Relaxed structures: Cd2ZnS2Se

In Cd2ZnS2Se, every Cd atom was replaced by Be, Mg, Sn or Pb. Each began in the structure of Cd2ZnS2Se, and the atoms and the lattice relaxed within its symmetry.

Cd2ZnS2Se (Cmc21), relaxed in r2SCAN (VASP):
{"group": "Cmc2_1", "cell": {"a": 12.24, "b": 7.128, "c": 6.716}, "sites": [["Cd", "8b", 0.1675, 0.3345, 0.4826], ["S", "8b", 0.1583, 0.3264, 0.103], ["Se", "4a", 0, 0.148, 0.6343], ["Zn", "4a", 0, 0.1728, 0.0005]]}

Be2ZnS2Se (Cmc21), relaxed in PBEsol (VASP):
{"group": "Cmc2_1", "cell": {"a": 10.864, "b": 6.219, "c": 5.891}, "sites": [["Be", "8b", 0.177, 0.3433, 0.5166], ["S", "8b", 0.1818, 0.346, 0.8769], ["Se", "4a", 0, 0.1951, 0.4085], ["Zn", "4a", 0, 0.1862, 0.9986]]}

Mg2ZnS2Se (Cmc21), relaxed in r2SCAN (VASP):
{"group": "Cmc2_1", "cell": {"a": 11.977, "b": 6.961, "c": 6.526}, "sites": [["Mg", "8b", 0.1707, 0.3374, 0.484], ["S", "8b", 0.1632, 0.3312, 0.1083], ["Se", "4a", 0, 0.158, 0.6224], ["Zn", "4a", 0, 0.1756, 0.9989]]}

Sn2ZnS2Se (Cmc21), unstable to distortion according to a learned potential, relaxed in PBEsol (VASP):
{"group": "Cmc2_1", "cell": {"a": 11.415, "b": 9.296, "c": 6.014}, "sites": [["S", "8b", 0.1593, 0.2968, 0.0849], ["Se", "4a", 0, 0.1089, 0.598], ["Sn", "8b", 0.1501, 0.3416, 0.5191], ["Zn", "4a", 0, 0.151, 0.9999]]}

Pb2ZnS2Se (Cmc21), unstable to distortion according to a learned potential, relaxed in PBEsol (VASP):
{"group": "Cmc2_1", "cell": {"a": 12.024, "b": 9.073, "c": 6.11}, "sites": [["Pb", "8b", 0.1575, 0.3409, 0.5285], ["S", "8b", 0.1517, 0.3087, 0.0741], ["Se", "4a", 0, 0.1058, 0.6034], ["Zn", "4a", 0, 0.1575, 0.9972]]}

Pb2ZnS2Se (Cmc21), held on the lattice of Cd2ZnS2Se, relaxed in r2SCAN (VASP):
{"group": "Cmc2_1", "cell": {"a": 12.241, "b": 7.128, "c": 6.717}, "sites": [["Pb", "8b", 0.1666, 0.1758, 0.4395], ["S", "8b", 0.1396, 0.4647, 0.142], ["Se", "4a", 0, 0.0908, 0.7433], ["Zn", "4a", 0, 0.3985, 0.8995]]}

Pb2ZnS2Se (Cmc21), held on the lattice of Cd2ZnS2Se, relaxed in PBEsol (VASP):
{"group": "Cmc2_1", "cell": {"a": 12.15, "b": 7.073, "c": 6.669}, "sites": [["Pb", "8b", 0.1678, 0.1723, 0.4347], ["S", "8b", 0.1398, 0.4672, 0.1469], ["Se", "4a", 0, 0.0901, 0.7423], ["Zn", "4a", 0, 0.4009, 0.9002]]}
